Tetragonal Sr3Nb3Ga2 from first principles

This crystal was derived from Sr3Zr3Ga2 (P-4m2; itself made from Ce3Al by substitution) by replacing Zr by Ti, then replacing Ti by Nb.

How was it computed?
Structure relaxed by PBEsol in the program GPAW. Relaxed separately: the machine-learned potential PET-OMat-S.

Computing times, on virtual CPUs of a shared server
Method | k-points | One run
PBEsol (GPAW) | 9×9×5 | 95 s on 4 CPUs
PET-OMat-S | n/a | under 1 s on 1 CPU
One run is the wall time to compute the 8-atom cell from scratch, at fixed geometry with those k-points, plus any analysis of its bands, orbitals and charges, which differs between methods.

A machine-learned potential finds that this structure, once disturbed, distorts and gains at least 269 meV per atom. The density of states is a broadened average over interpolated bands, and can be 20% or more from the value at the Fermi level itself.

Where are the atoms?
The crystal is tetragonal, P-4m2 (No. 115), with a = 4.608 Å, c = 8.725 Å. Its sites are Ga 1a (0, 0, 0), 1d (0, 0, 1/2); Sr 2g (0, 1/2, 0.259), 1b (1/2, 1/2, 0); Nb 2g (1/2, 0, 0.309), 1c (1/2, 1/2, 1/2).

What does the calculation predict?
Formation energy (eV/atom): PBEsol gives 0.406, PET-OMat-S gives 0.410
Volume per atom (Å³): PBEsol gives 23.16, PET-OMat-S gives 25.11
Density of states at E_F (states/eV per atom): PBEsol gives 0.82

It has no band gap in PBEsol, and the states at the Fermi level are mainly Nb d.

What is known of its stability?
At 0 K, PET-OMat-S finds it unstable against strain. In PBEsol it is unstable against its elements.